Crystal record: LiHg2TlO4 (I-42m)

This crystal was built from LiHg2TlS4 (I-42m) by replacing S by O.

PBEsol: plane-wave DFT (VASP), gave the structure
HSE06: hybrid DFT (VASP), relaxed for itself
SevenNet-0+D3(BJ): machine-learned potential, relaxed for itself
LDA: plane-wave DFT (GPAW), relaxed for itself

Computing times, on virtual CPUs of a shared Intel Xeon server
Method | k-points | One run
PBEsol (VASP) | 7×7×7 | not given
LDA (GPAW) | 7×7×7 | 4.5 min on 2 CPUs
HSE06 (VASP) | 3×3×3 | not given
SevenNet-0+D3(BJ) | n/a | under 1 s on 1 CPU
One run is the wall time to compute the 8-atom cell from scratch, at fixed geometry with those k-points, plus any analysis of its bands, orbitals and charges, which differs between methods. Semilocal runs correct the energies, forces and stresses of HSE06 (VASP) for a coarse k-mesh, and a single run's time leaves them out.

Spin-orbit coupling is left out of the properties listed below, though the crystal holds Hg and Tl. The HSE06 k-mesh is coarse, which can put its gap about 0.1 eV off.

Property | PBEsol | HSE06 | SevenNet-0+D3(BJ) | LDA
Band gap (eV) | 0.00 | 0.49 | n/a | 0.00
Formation energy (eV/atom) | −0.709 | −0.622 | −0.758 | −0.885
Volume per atom (Å³) | 15.56 | 15.75 | 15.77 | 14.92
Highest TO phonon at Γ (cm⁻¹) | 472 | n/a | 450 | n/a

It has no band gap in PBEsol.

At 0 K, PBEsol finds it unstable against strain.

The crystal is tetragonal (I-42m). Its primitive cell in POSCAR format:
LiHg2TlO4
1.0
-2.4363 2.4363 5.2436
2.4363 -2.4363 5.2436
2.4363 2.4363 -5.2436
Li O Hg Tl
1 4 2 1
Direct
0 0 0
0.8765 0.3451 0
0.6549 0.6549 0.5314
0.3451 0.8765 0
0.1235 0.1235 0.4686
0.25 0.75 0.5
0.75 0.25 0.5
0.5 0.5 0

Li has 4 O at 1.99 Å; Tl has 4 O at 2.17 Å; Hg has 4 O at 2.26 Å.